Relaxed structures: CdSc2Te4

A uniaxial stress strained CdSc2Te4 along [001]. Positive strain is tensile. The atoms and the rest of the lattice relaxed, so that the only stress is the imposed one.

CdSc2Te4 (I-4), -1.5% uniaxial strain along [001], relaxed in r2SCAN (VASP):
{"group": "I-4", "cell": {"a": 6.443, "c": 12.575}, "sites": [["Cd", "2a", 0, 0, 0], ["Sc", "2b", 0, 0, 0.5], ["Sc", "2c", 0, 0.5, 0.25], ["Te", "8g", 0.2352, 0.7429, 0.633]]}

CdSc2Te4 (I-4), -1.5% uniaxial strain along [001], relaxed in PBE (VASP):
{"group": "I-4", "cell": {"a": 6.484, "c": 12.611}, "sites": [["Cd", "2a", 0, 0, 0], ["Sc", "2b", 0, 0, 0.5], ["Sc", "2c", 0, 0.5, 0.25], ["Te", "8g", 0.2347, 0.7443, 0.6333]]}

CdSc2Te4 (I-4), -3% uniaxial strain along [001], relaxed in r2SCAN (VASP):
{"group": "I-4", "cell": {"a": 6.482, "c": 12.384}, "sites": [["Cd", "2a", 0, 0, 0], ["Sc", "2b", 0, 0, 0.5], ["Sc", "2c", 0, 0.5, 0.25], ["Te", "8g", 0.2351, 0.7427, 0.6334]]}

CdSc2Te4 (I-4), -3% uniaxial strain along [001], relaxed in PBE (VASP):
{"group": "I-4", "cell": {"a": 6.522, "c": 12.419}, "sites": [["Cd", "2a", 0, 0, 0], ["Sc", "2b", 0, 0, 0.5], ["Sc", "2c", 0, 0.5, 0.25], ["Te", "8g", 0.2345, 0.744, 0.6338]]}

CdSc2Te4 (I-4), -4.5% uniaxial strain along [001], relaxed in r2SCAN (VASP):
{"group": "I-4", "cell": {"a": 6.522, "c": 12.192}, "sites": [["Cd", "2a", 0, 0, 0], ["Sc", "2b", 0, 0, 0.5], ["Sc", "2c", 0, 0.5, 0.25], ["Te", "8g", 0.2351, 0.7426, 0.6339]]}

CdSc2Te4 (I-4), -4.5% uniaxial strain along [001], relaxed in PBE (VASP):
{"group": "I-4", "cell": {"a": 6.561, "c": 12.227}, "sites": [["Cd", "2a", 0, 0, 0], ["Sc", "2b", 0, 0, 0.5], ["Sc", "2c", 0, 0.5, 0.25], ["Te", "8g", 0.2345, 0.7438, 0.6344]]}

CdSc2Te4 (I-4), -4.5% uniaxial strain along [001], other dimensions held, relaxed in r2SCAN (VASP):
{"group": "I-4", "cell": {"a": 6.405, "c": 12.192}, "sites": [["Cd", "2a", 0, 0, 0], ["Sc", "2b", 0, 0, 0.5], ["Sc", "2c", 0, 0.5, 0.25], ["Te", "8g", 0.2301, 0.7371, 0.636]]}

CdSc2Te4 (I-4), -4.5% uniaxial strain along [001], other dimensions held, relaxed in PBE (VASP):
{"group": "I-4", "cell": {"a": 6.447, "c": 12.227}, "sites": [["Cd", "2a", 0, 0, 0], ["Sc", "2b", 0, 0, 0.5], ["Sc", "2c", 0, 0.5, 0.25], ["Te", "8g", 0.2292, 0.7382, 0.6367]]}
